Relaxed structures: Ge4S2SeTe

Biaxial strain was applied to Ge4S2SeTe in the (001) plane. Positive strain is tensile. Indices refer to the conventional cell of the ordered crystal (Pm). The atoms and the rest of the lattice relaxed, so that the only stress is the imposed one.

Ge4S2SeTe (Pm), relaxed in rev-vdW-DF2 (VASP):
{"group": "Pm", "cell": {"a": 4.468, "b": 3.865, "c": 10.891, "beta": 90.05}, "sites": [["Ge", "1a", 0.5694, 0, 0.6262], ["Ge", "1a", 0.8777, 0, 0.1244], ["Ge", "1b", 0.1237, 0.5, 0.892], ["Ge", "1b", 0.3761, 0.5, 0.3664], ["S", "1a", 0.0214, 0, 0.3401], ["S", "1b", 0.5237, 0.5, 0.1503], ["Se", "1a", 0.5065, 0, 0.8614], ["Te", "1b", 0.0014, 0.5, 0.6392]]}

Ge4S2SeTe (Pm), -2% biaxial strain in the (001) plane, relaxed in rev-vdW-DF2 (VASP):
{"group": "Pm", "cell": {"a": 4.379, "b": 3.788, "c": 10.991, "beta": 90.06}, "sites": [["Ge", "1a", 0.5637, 0, 0.6286], ["Ge", "1a", 0.883, 0, 0.1247], ["Ge", "1b", 0.1172, 0.5, 0.8893], ["Ge", "1b", 0.3814, 0.5, 0.367], ["S", "1a", 0.0159, 0, 0.3402], ["S", "1b", 0.5182, 0.5, 0.1509], ["Se", "1a", 0.5132, 0, 0.8621], ["Te", "1b", 0.0074, 0.5, 0.6371]]}

Ge4S2SeTe (Pm), -1% biaxial strain in the (001) plane, relaxed in rev-vdW-DF2 (VASP):
{"group": "Pm", "cell": {"a": 4.424, "b": 3.827, "c": 10.938, "beta": 90.07}, "sites": [["Ge", "1a", 0.5672, 0, 0.6271], ["Ge", "1a", 0.8798, 0, 0.1245], ["Ge", "1b", 0.1211, 0.5, 0.891], ["Ge", "1b", 0.3782, 0.5, 0.3667], ["S", "1a", 0.0181, 0, 0.3402], ["S", "1b", 0.5203, 0.5, 0.1504], ["Se", "1a", 0.5104, 0, 0.8616], ["Te", "1b", 0.005, 0.5, 0.6384]]}

Ge4S2SeTe (Pm), +1% biaxial strain in the (001) plane, relaxed in rev-vdW-DF2 (VASP):
{"group": "Pm", "cell": {"a": 4.513, "b": 3.904, "c": 10.833, "beta": 90.04}, "sites": [["Ge", "1a", 0.5718, 0, 0.6249], ["Ge", "1a", 0.8756, 0, 0.1241], ["Ge", "1b", 0.1262, 0.5, 0.8934], ["Ge", "1b", 0.3741, 0.5, 0.3664], ["S", "1a", 0.0249, 0, 0.34], ["S", "1b", 0.5271, 0.5, 0.1502], ["Se", "1a", 0.5025, 0, 0.8611], ["Te", "1b", 0.9978, 0.5, 0.64]]}

Ge4S2SeTe (Pm), +2% biaxial strain in the (001) plane, relaxed in rev-vdW-DF2 (VASP) (doubtful):
{"group": "Pm", "cell": {"a": 4.558, "b": 3.943, "c": 10.784, "beta": 90.05}, "sites": [["Ge", "1a", 0.5731, 0, 0.6243], ["Ge", "1a", 0.8743, 0, 0.1239], ["Ge", "1b", 0.1278, 0.5, 0.8942], ["Ge", "1b", 0.3731, 0.5, 0.3662], ["S", "1a", 0.0291, 0, 0.3396], ["S", "1b", 0.5312, 0.5, 0.1502], ["Se", "1a", 0.498, 0, 0.861], ["Te", "1b", 0.9933, 0.5, 0.6405]]}

Ge4S2SeTe (Pm), +2% biaxial strain in the (001) plane, other dimensions held, relaxed in rev-vdW-DF2 (VASP):
{"group": "Pm", "cell": {"a": 4.558, "b": 3.943, "c": 10.889, "beta": 90.05}, "sites": [["Ge", "1a", 0.5727, 0, 0.627], ["Ge", "1a", 0.8746, 0, 0.125], ["Ge", "1b", 0.1266, 0.5, 0.8919], ["Ge", "1b", 0.3737, 0.5, 0.3648], ["S", "1a", 0.0292, 0, 0.3388], ["S", "1b", 0.5309, 0.5, 0.1508], ["Se", "1a", 0.4984, 0, 0.8613], ["Te", "1b", 0.9941, 0.5, 0.6404]]}
